Computed properties of CaGe2SiS5 (Cm)

CaGe2SiS5 was derived from PbGe2SiSe5 (Cm; itself made from Ge2Sb2Te5 by substitution) by replacing Se by S, then replacing Pb by Cd, then replacing Cd by Ca.

How was it computed?
PBE: plane-wave DFT (Quantum ESPRESSO), gave the structure
HSE06@PBE: hybrid DFT (GPAW), at the PBE geometry
MACE-MPA-0: machine-learned potential, relaxed for itself

Computing times, on virtual CPUs of a shared server
Method | k-points | One run
PBE (Quantum ESPRESSO) | 6×6×4 | not given
rSCAN (GPAW) | 6×6×4 | 10 min on 2 CPUs
HSE06@PBE (GPAW) | 3×3×3 | 2.4 min on 2 CPUs
MACE-MPA-0 | n/a | under 1 s on 1 CPU
One run is the wall time to compute the 9-atom cell from scratch, at fixed geometry with those k-points, plus any analysis of its bands, orbitals and charges, which differs between methods.

A machine-learned potential finds that this structure, once disturbed, distorts and gains at least 132 meV per atom. The HSE06@PBE k-mesh misses a band edge, which was reached by a step of 0.50 eV along the PBE bands. The formation energy's elemental references include the S8 molecule.

Where are the atoms?
The crystal is monoclinic (Cm). Its primitive cell in extended XYZ format, in Å:
9
Lattice="5.982 -2.6932 0.0201 5.982 2.6932 0.0201 -5.9519 0 6.0522" pbc="T T T"
Si -1.189 0 2.411
Ge 5.78 0 0.041
Ge 2.366 0 1.276
S 0.942 0 3.29
S -2.045 0 4.486
S -0.202 0 0.314
S 8.735 0 1.519
S 4.807 0 2.286
Ca 7.224 0 3.896

What is known of its stability?
At 0 K, MACE-MPA-0 finds it unstable, with imaginary vibration at the zone centre (down to 320i cm⁻¹).

What does the calculation predict?
Method | Band gap (eV) | Formation energy (eV/atom) | Volume per atom (Å³) | Harmonic-mean electron mass (m_e)
PBE | 0.53 | −0.623 | 21.74 | 1.514
HSE06@PBE | 1.14 | n/a | n/a | n/a
MACE-MPA-0 | n/a | −0.606 | 22.00 | n/a

In PBE the gap is indirect; the valence edge is mainly S p and Ge s; the conduction edge is mainly S p and Si s.